Crystal record: C16H48Ge4Tl2P2 (P-1)

C16H48Ge4Tl2P2 was modelled from C16H48Ge4In2P2 (P-1) by replacing In by Tl. The last HSE06+D3 run on this cell left a force of 0.09 eV/Å, so it isn't at rest in the electronic state that this run found.

We optimised the atoms and lattice with plane-wave HSE06+D3 in VASP, keeping the symmetry. We then ran G0W0@PBE (VASP) on the result.

Computing times, on virtual CPUs of a shared AMD EPYC server
Method | k-points | One run
HSE06+D3 (VASP) | 2×2×2 | not given
r2SCAN+D3(BJ) (our DFT code) | 2×2×2 | 76 s on 2 CPUs
r2SCAN+rVV10 (our DFT code) | 2×2×2 | 32 s on 2 CPUs
DD-r2SCANH (VASP) | 1×1×1 | not given
G0W0@PBE (VASP) | 2×2×1 | not given
evGW0@r2SCAN (VASP) | 1×1×1 | not given
One run is the wall time to compute the 72-atom cell from scratch, at fixed geometry with those k-points, plus any analysis of its bands, orbitals and charges, which differs between methods. One run of DD-r2SCANH (VASP) leaves out the run for its permittivity. Semilocal runs correct the energies, forces and stresses of HSE06+D3 (VASP) for a coarse k-mesh, and a single run's time leaves them out.

The G0W0@PBE gap is rough, as its basis and k-mesh aren't fully converged. Spin-orbit coupling is left out of the properties listed below, though the crystal holds Tl. HSE06+D3 (VASP): In tests on layered crystals, this functional mostly had a layer's own lattice within 1%, but put the layers 2 to 3% too far apart. The HSE06+D3 k-mesh is coarse, which can put its gap about 0.05 eV off.

The crystal is triclinic (P-1). Its primitive cell in extended XYZ format, in Å:
72
Lattice="9.1999 -0.2597 0.0058 3.9637 8.5452 -0.0269 1.5728 1.5247 9.4463" pbc="T T T"
H 9.619 7.324 8.726
H 5.118 2.486 0.699
H 10.649 8.604 9.385
H 4.087 1.206 0.04
H 9.443 8.986 8.144
H 5.294 0.824 1.281
H 9.114 0.864 5.844
H 5.623 8.946 3.581
H 7.859 1.832 6.633
H 6.877 7.978 2.793
H 9.207 1.181 7.583
H 5.529 8.629 1.843
H 9.793 6.581 5.65
H 4.943 3.229 3.775
H 9.814 8.292 5.192
H 4.922 1.519 4.233
H 11.092 7.206 4.618
H 3.645 2.604 4.807
H 4.069 7.11 4.115
H 10.668 2.7 5.31
H 5.296 5.944 3.626
H 9.44 3.866 5.799
H 3.748 5.374 4.273
H 10.988 4.437 5.152
H 6.104 8.599 6.062
H 8.632 1.211 3.363
H 7.088 7.663 7.191
H 7.648 2.147 2.234
H 7.332 7.483 5.443
H 7.405 2.327 3.982
H 6.616 4.486 7.516
H 8.12 5.324 1.909
H 5.524 3.656 6.388
H 9.212 6.155 3.037
H 7.021 4.392 5.795
H 7.715 5.418 3.63
H 4.26 2.537 7.745
H 10.477 7.273 1.68
H 3.213 1.679 8.899
H 11.524 8.132 0.526
H 2.627 2.022 7.259
H 12.11 7.788 2.167
H 7.551 3.514 0.219
H 7.185 6.296 9.206
H 9.17 5.127 7.891
H 5.566 4.683 1.534
H 8.841 3.574 8.695
H 5.895 6.236 0.731
C 10.16 8.237 8.485
C 4.576 1.573 0.94
C 8.527 0.978 6.755
C 6.209 8.833 2.67
C 10.44 7.437 5.458
C 4.297 2.373 3.967
C 4.512 6.145 4.358
C 10.225 3.665 5.067
C 6.585 7.635 6.225
C 8.151 2.175 3.2
C 6.201 4.5 6.508
C 8.535 5.31 2.917
C 3.235 2.397 8.08
C 11.502 7.413 1.345
C 9.399 4.508 8.757
C 5.337 5.302 0.668
P 12.855 6.22 7.782
P 1.882 3.591 1.643
Ge 11.449 7.904 7.063
Ge 3.287 1.906 2.362
Ge 5.278 6.185 6.157
Ge 9.458 3.626 3.268
Tl 11.558 4.048 8.77
Tl 3.178 5.762 0.655

Band gap (eV): HSE06+D3 gives 4.30, G0W0@PBE gives 5.08
Volume per atom (Å³): HSE06+D3 gives 10.45
Harmonic-mean electron mass (m_e): HSE06+D3 gives 0.543

In HSE06+D3 the gap is nearly direct; the valence edge is mainly P p and C p. The self-consistent evGW0@r2SCAN in the program VASP gives a band gap of 5.54 eV. The machine-learned potential MACE-MPA-0+D3(BJ) has no result, as it relaxes the crystal to another structure.